Computed properties of K2NbCl2Br4 (C2/m)

The starting structure is a calculated one, made by putting other elements into a structure from the Materials Project or the Crystallography Open Database and relaxing it with the learned potential PET-OMat.

How was it computed?
Structure relaxed by r2SCAN in the program VASP. Relaxed separately: PBEsol (VASP) and the machine-learned potential PET-MAD-S 1.6.

Computing times, on virtual CPUs of a shared Intel Xeon server
Method | k-points | One run
r2SCAN (VASP) | 6×6×6 | not given
r2SCAN (GPAW) | 6×6×6 | 9.4 min on 8 CPUs
PBEsol (VASP) | 6×6×6 | not given
SCAN+rVV10 (VASP) | 6×6×6 | not given
PET-MAD-S 1.6 | n/a | under 1 s on 1 CPU
PBEsol+DMFT (w2dynamics) | 6×6×6 | not given
One run is the wall time to compute the 9-atom cell from scratch, at fixed geometry with those k-points, plus any analysis of its bands, orbitals and charges, which differs between methods. DMFT's k-points and times are for primitive cells, which can have fewer atoms, and one run covers its bands and all the iterations of its loop.

The formation energy's elemental references include the Br2 molecule. The density of states is a broadened average over interpolated bands, and can be 20% or more from the value at the Fermi level itself.

What does the calculation predict?
Property | r2SCAN | PBEsol | PET-MAD-S 1.6
Formation energy (eV/atom) | −1.680 | −1.493 | −1.692
Volume per atom (Å³) | 30.25 | 29.10 | 30.39
Density of states at E_F (states/eV per atom) | 1.05 | 1.01 | n/a
Highest phonon at Γ (cm⁻¹) | n/a | n/a | 316

It has no band gap in r2SCAN, and the states at the Fermi level are mainly Nb d. Dynamical mean-field theory (PBEsol+DMFT in w2dynamics; U = 3.1 eV and J = 0.48 eV on Nb d; a static U of 3 eV on Br p and 4 eV on Cl p) describes the paramagnet at 600 K. Such results depend on U and J, and some true Mott insulators stay metals. The paramagnet is a bad metal, in which d electrons of Nb scatter too strongly to form quasiparticles, so it has no mass enhancement. It has unscreened d moments of up to 0.9 μB.

What is known of its stability?
At 0 K, local-orbital PBEsol in the program SIESTA finds a vibration that is very soft or unstable.

Where are the atoms?
Monoclinic, C2/m (No. 12), with a = 12.270 Å, b = 7.434 Å, c = 7.545 Å, β = 127.7°
Cl 4i (0.2425, 0, 0.294)
K 4i (0.2486, 0, 0.729)
Br 8j (0.4698, 0.255, 0.210)
Nb 2a (0, 0, 0)